Relaxed structures: Zn3P2

In Zn3P2, one P atom in 16 (site 1 of 3) was replaced by Br or Bi. All runs used one cell of 40 atoms, in which the atoms and the lattice relaxed.

Zn3P2 (P42/nmc), relaxed in r2SCANh:
{"group": "P4_2/nmc", "origin": 2, "cell": {"a": 8.033, "c": 11.346}, "sites": [["P", "4c", 0.25, 0.75, 0.5029], ["P", "4d", 0.25, 0.25, 0.0047], ["P", "8f", 0.004, 0.504, 0.25], ["Zn", "8g", 0.003, 0.75, 0.397], ["Zn", "8g", 0.0332, 0.25, 0.8653], ["Zn", "8g", 0.0335, 0.75, 0.8567]]}

Br substituting for P (site 1 of 3) in Zn3P2 (P42/nmc), 1 in 16, relaxed in r2SCAN:
{"group": "Pmm2", "cell": {"a": 8.069, "b": 8.177, "c": 11.314}, "sites": [["Br", "1a", 0, 0, 0.232], ["P", "1a", 0, 0, 0.7604], ["P", "1b", 0, 0.5, 0.2484], ["P", "1b", 0, 0.5, 0.7522], ["P", "1c", 0.5, 0, 0.2357], ["P", "1c", 0.5, 0, 0.7416], ["P", "1d", 0.5, 0.5, 0.2585], ["P", "1d", 0.5, 0.5, 0.7391], ["P", "4i", 0.2424, 0.2404, 0.4983], ["P", "4i", 0.2592, 0.263, 0.9966], ["Zn", "2e", 0.243, 0, 0.6497], ["Zn", "2e", 0.2661, 0, 0.0783], ["Zn", "2e", 0.3129, 0, 0.3957], ["Zn", "2f", 0.2235, 0.5, 0.1186], ["Zn", "2f", 0.2548, 0.5, 0.8476], ["Zn", "2f", 0.2982, 0.5, 0.409], ["Zn", "2g", 0, 0.2148, 0.9022], ["Zn", "2g", 0, 0.2744, 0.625], ["Zn", "2g", 0, 0.2756, 0.371], ["Zn", "2h", 0.5, 0.2217, 0.876], ["Zn", "2h", 0.5, 0.2615, 0.1479], ["Zn", "2h", 0.5, 0.2821, 0.6052]]}

Br substituting for P (site 1 of 3) in Zn3P2 (P42/nmc), 1 in 16, relaxed in PBEsol:
{"group": "Pmm2", "cell": {"a": 8.035, "b": 8.066, "c": 11.284}, "sites": [["Br", "1a", 0, 0, 0.7713], ["P", "1a", 0, 0, 0.2381], ["P", "1b", 0, 0.5, 0.2545], ["P", "1b", 0, 0.5, 0.7667], ["P", "1c", 0.5, 0, 0.2494], ["P", "1c", 0.5, 0, 0.7469], ["P", "1d", 0.5, 0.5, 0.2637], ["P", "1d", 0.5, 0.5, 0.7393], ["P", "4i", 0.2394, 0.2435, 0.5008], ["P", "4i", 0.2653, 0.2571, 0.0032], ["Zn", "2e", 0.2271, 0, 0.1031], ["Zn", "2e", 0.268, 0, 0.376], ["Zn", "2e", 0.2683, 0, 0.6266], ["Zn", "2f", 0.2298, 0.5, 0.1222], ["Zn", "2f", 0.2637, 0.5, 0.8567], ["Zn", "2f", 0.2707, 0.5, 0.3924], ["Zn", "2g", 0, 0.2434, 0.3489], ["Zn", "2g", 0, 0.2631, 0.9199], ["Zn", "2g", 0, 0.3139, 0.6071], ["Zn", "2h", 0.5, 0.2248, 0.8763], ["Zn", "2h", 0.5, 0.2561, 0.154], ["Zn", "2h", 0.5, 0.2917, 0.5938]]}

Br substituting for P (site 1 of 3) in Zn3P2 (P42/nmc), 1 in 16, relaxed in r2SCAN+SOC:
{"group": "Pmm2", "cell": {"a": 8.071, "b": 8.176, "c": 11.314}, "sites": [["Br", "1a", 0, 0, 0.2323], ["P", "1a", 0, 0, 0.7603], ["P", "1b", 0, 0.5, 0.2483], ["P", "1b", 0, 0.5, 0.7521], ["P", "1c", 0.5, 0, 0.2356], ["P", "1c", 0.5, 0, 0.7417], ["P", "1d", 0.5, 0.5, 0.2584], ["P", "1d", 0.5, 0.5, 0.7392], ["P", "4i", 0.2425, 0.2404, 0.4984], ["P", "4i", 0.2591, 0.2629, 0.9966], ["Zn", "2e", 0.2431, 0, 0.6498], ["Zn", "2e", 0.2663, 0, 0.0783], ["Zn", "2e", 0.313, 0, 0.3956], ["Zn", "2f", 0.2234, 0.5, 0.1186], ["Zn", "2f", 0.2548, 0.5, 0.8476], ["Zn", "2f", 0.2986, 0.5, 0.4092], ["Zn", "2g", 0, 0.2151, 0.9019], ["Zn", "2g", 0, 0.2743, 0.6249], ["Zn", "2g", 0, 0.2757, 0.3711], ["Zn", "2h", 0.5, 0.2217, 0.876], ["Zn", "2h", 0.5, 0.2616, 0.1477], ["Zn", "2h", 0.5, 0.282, 0.6054]]}

Br substituting for P (site 1 of 3) in Zn3P2 (P42/nmc), 1 in 16, relaxed in HSE06:
{"group": "Pmm2", "cell": {"a": 8.116, "b": 8.241, "c": 11.44}, "sites": [["Br", "1a", 0, 0, 0.2357], ["P", "1a", 0, 0, 0.7599], ["P", "1b", 0, 0.5, 0.2502], ["P", "1b", 0, 0.5, 0.7524], ["P", "1c", 0.5, 0, 0.2366], ["P", "1c", 0.5, 0, 0.7422], ["P", "1d", 0.5, 0.5, 0.2563], ["P", "1d", 0.5, 0.5, 0.7401], ["P", "4i", 0.2421, 0.2396, 0.4993], ["P", "4i", 0.2597, 0.2641, 0.9965], ["Zn", "2e", 0.2442, 0, 0.6499], ["Zn", "2e", 0.2634, 0, 0.0771], ["Zn", "2e", 0.3059, 0, 0.3929], ["Zn", "2f", 0.2246, 0.5, 0.1201], ["Zn", "2f", 0.254, 0.5, 0.8478], ["Zn", "2f", 0.2965, 0.5, 0.4068], ["Zn", "2g", 0, 0.2085, 0.9055], ["Zn", "2g", 0, 0.2753, 0.6263], ["Zn", "2g", 0, 0.2761, 0.3723], ["Zn", "2h", 0.5, 0.221, 0.8749], ["Zn", "2h", 0.5, 0.2601, 0.1477], ["Zn", "2h", 0.5, 0.2902, 0.6005]]}

Bi substituting for P (site 1 of 3) in Zn3P2 (P42/nmc), 1 in 16, relaxed in r2SCAN:
{"group": "Pmm2", "cell": {"a": 8.081, "b": 8.11, "c": 11.422}, "sites": [["Bi", "1a", 0, 0, 0.2265], ["P", "1a", 0, 0, 0.7588], ["P", "1b", 0, 0.5, 0.2568], ["P", "1b", 0, 0.5, 0.7536], ["P", "1c", 0.5, 0, 0.2472], ["P", "1c", 0.5, 0, 0.7487], ["P", "1d", 0.5, 0.5, 0.2605], ["P", "1d", 0.5, 0.5, 0.7399], ["P", "4i", 0.2456, 0.2435, 0.5032], ["P", "4i", 0.26, 0.2635, 0.9964], ["Zn", "2e", 0.2472, 0, 0.6528], ["Zn", "2e", 0.262, 0, 0.0877], ["Zn", "2e", 0.2821, 0, 0.3878], ["Zn", "2f", 0.216, 0.5, 0.1181], ["Zn", "2f", 0.2552, 0.5, 0.8463], ["Zn", "2f", 0.2801, 0.5, 0.3978], ["Zn", "2g", 0, 0.2095, 0.9041], ["Zn", "2g", 0, 0.2582, 0.363], ["Zn", "2g", 0, 0.2807, 0.6202], ["Zn", "2h", 0.5, 0.23, 0.875], ["Zn", "2h", 0.5, 0.2574, 0.1521], ["Zn", "2h", 0.5, 0.2894, 0.6002]]}

Bi substituting for P (site 1 of 3) in Zn3P2 (P42/nmc), 1 in 16, relaxed in PBEsol:
{"group": "Pmm2", "cell": {"a": 8.033, "b": 8.035, "c": 11.331}, "sites": [["Bi", "1a", 0, 0, 0.7829], ["P", "1a", 0, 0, 0.2402], ["P", "1b", 0, 0.5, 0.2512], ["P", "1b", 0, 0.5, 0.7501], ["P", "1c", 0.5, 0, 0.243], ["P", "1c", 0.5, 0, 0.7409], ["P", "1d", 0.5, 0.5, 0.2656], ["P", "1d", 0.5, 0.5, 0.7377], ["P", "4i", 0.2434, 0.2442, 0.4965], ["P", "4i", 0.2649, 0.2599, 0.0033], ["Zn", "2e", 0.2164, 0, 0.0982], ["Zn", "2e", 0.2532, 0, 0.6358], ["Zn", "2e", 0.2773, 0, 0.3772], ["Zn", "2f", 0.2361, 0.5, 0.1264], ["Zn", "2f", 0.258, 0.5, 0.8492], ["Zn", "2f", 0.2768, 0.5, 0.3976], ["Zn", "2g", 0, 0.246, 0.3494], ["Zn", "2g", 0, 0.2732, 0.914], ["Zn", "2g", 0, 0.2738, 0.6148], ["Zn", "2h", 0.5, 0.2212, 0.8775], ["Zn", "2h", 0.5, 0.2592, 0.1527], ["Zn", "2h", 0.5, 0.276, 0.6019]]}

Bi substituting for P (site 1 of 3) in Zn3P2 (P42/nmc), 1 in 16, relaxed in r2SCAN+SOC:
{"group": "Pmm2", "cell": {"a": 8.08, "b": 8.108, "c": 11.424}, "sites": [["Bi", "1a", 0, 0, 0.2266], ["P", "1a", 0, 0, 0.7586], ["P", "1b", 0, 0.5, 0.2568], ["P", "1b", 0, 0.5, 0.7535], ["P", "1c", 0.5, 0, 0.247], ["P", "1c", 0.5, 0, 0.7488], ["P", "1d", 0.5, 0.5, 0.2603], ["P", "1d", 0.5, 0.5, 0.74], ["P", "4i", 0.2457, 0.2435, 0.5031], ["P", "4i", 0.2598, 0.2635, 0.9964], ["Zn", "2e", 0.2473, 0, 0.6527], ["Zn", "2e", 0.2614, 0, 0.0876], ["Zn", "2e", 0.283, 0, 0.3881], ["Zn", "2f", 0.2159, 0.5, 0.118], ["Zn", "2f", 0.2551, 0.5, 0.8463], ["Zn", "2f", 0.2802, 0.5, 0.3977], ["Zn", "2g", 0, 0.2095, 0.9039], ["Zn", "2g", 0, 0.2583, 0.3633], ["Zn", "2g", 0, 0.2805, 0.6202], ["Zn", "2h", 0.5, 0.2301, 0.8751], ["Zn", "2h", 0.5, 0.2574, 0.1519], ["Zn", "2h", 0.5, 0.2896, 0.6003]]}

Bi substituting for P (site 1 of 3) in Zn3P2 (P42/nmc), 1 in 16, relaxed in r2SCANh:
{"group": "Pmm2", "cell": {"a": 8.086, "b": 8.108, "c": 11.435}, "sites": [["Bi", "1a", 0, 0, 0.2285], ["P", "1a", 0, 0, 0.758], ["P", "1b", 0, 0.5, 0.2571], ["P", "1b", 0, 0.5, 0.7536], ["P", "1c", 0.5, 0, 0.2454], ["P", "1c", 0.5, 0, 0.748], ["P", "1d", 0.5, 0.5, 0.2596], ["P", "1d", 0.5, 0.5, 0.7412], ["P", "4i", 0.2462, 0.2436, 0.503], ["P", "4i", 0.2596, 0.263, 0.9965], ["Zn", "2e", 0.2472, 0, 0.652], ["Zn", "2e", 0.2604, 0, 0.0889], ["Zn", "2e", 0.2824, 0, 0.3869], ["Zn", "2f", 0.2156, 0.5, 0.1181], ["Zn", "2f", 0.2547, 0.5, 0.8468], ["Zn", "2f", 0.2809, 0.5, 0.3976], ["Zn", "2g", 0, 0.2101, 0.9032], ["Zn", "2g", 0, 0.2586, 0.3638], ["Zn", "2g", 0, 0.2803, 0.6201], ["Zn", "2h", 0.5, 0.2291, 0.8755], ["Zn", "2h", 0.5, 0.2578, 0.1509], ["Zn", "2h", 0.5, 0.2889, 0.6015]]}

Bi substituting for P (site 1 of 3) in Zn3P2 (P42/nmc), 1 in 16, relaxed in HSE06:
{"group": "Pmm2", "cell": {"a": 8.147, "b": 8.169, "c": 11.505}, "sites": [["Bi", "1a", 0, 0, 0.2285], ["P", "1a", 0, 0, 0.758], ["P", "1b", 0, 0.5, 0.2576], ["P", "1b", 0, 0.5, 0.7544], ["P", "1c", 0.5, 0, 0.2444], ["P", "1c", 0.5, 0, 0.7472], ["P", "1d", 0.5, 0.5, 0.2594], ["P", "1d", 0.5, 0.5, 0.7414], ["P", "4i", 0.2459, 0.2432, 0.503], ["P", "4i", 0.2599, 0.2633, 0.9965], ["Zn", "2e", 0.247, 0, 0.652], ["Zn", "2e", 0.2596, 0, 0.0886], ["Zn", "2e", 0.2824, 0, 0.3862], ["Zn", "2f", 0.2156, 0.5, 0.1186], ["Zn", "2f", 0.2549, 0.5, 0.8469], ["Zn", "2f", 0.2813, 0.5, 0.398], ["Zn", "2g", 0, 0.2105, 0.9033], ["Zn", "2g", 0, 0.2581, 0.3633], ["Zn", "2g", 0, 0.2809, 0.6204], ["Zn", "2h", 0.5, 0.2282, 0.8756], ["Zn", "2h", 0.5, 0.2581, 0.1508], ["Zn", "2h", 0.5, 0.2885, 0.6016]]}
